Computed properties of Pt3TeO6 (R3)

This crystal was built from Ni3TeO6 (R3) by replacing Ni by Pt.

The geometry is from PBEsol (420 eV cutoff) under symmetry constraints. Values from the machine-learned potential PET-OMat-S follow a separate relaxation.

Computing times, on virtual CPUs of a shared Intel Xeon (Granite Rapids) server
Method | k-points | One run
PBEsol | 8×8×8 | 1.9 min on 2 CPUs
r2SCAN | 8×8×8 | 2.9 min on 1 CPU
HSE06 | 4×4×4 | 3.1 min on 2 CPUs
PET-OMat-S | n/a | under 1 s on 1 CPU
One run is the wall time to compute the 10-atom cell from scratch, at fixed geometry with those k-points, plus any analysis of its bands, orbitals and charges, which differs between methods.

The cell's proportions changed by 27% as it relaxed. A machine-learned potential finds that this structure, once disturbed, distorts and gains at least 130 meV per atom.

data_Pt3TeO6
_symmetry_space_group_name_H-M 'R3'
_symmetry_Int_Tables_number 146
_cell_length_a 5.094
_cell_length_b 5.094
_cell_length_c 17.344
_cell_angle_alpha 90
_cell_angle_beta 90
_cell_angle_gamma 120
loop_
_atom_site_label
_atom_site_fract_x
_atom_site_fract_y
_atom_site_fract_z
O1 0.005 0.6609 0.2028
O2 0.3774 0.0048 0.0679
Pt1 0 0 0.0111
Pt2 0 0 0.8027
Pt3 0 0 0.469
Te1 0 0 0.2735

Te has 3 O at 2.13 Å.

Property | Method and value
Formation energy (eV/atom) | PBEsol gives −0.256
Volume per atom (Å³) | PBEsol gives 12.99, PET-OMat-S gives 13.61

It has no band gap in PBEsol.

At 0 K, PET-OMat-S finds it unstable, with imaginary vibration at the zone centre (down to 42i cm⁻¹).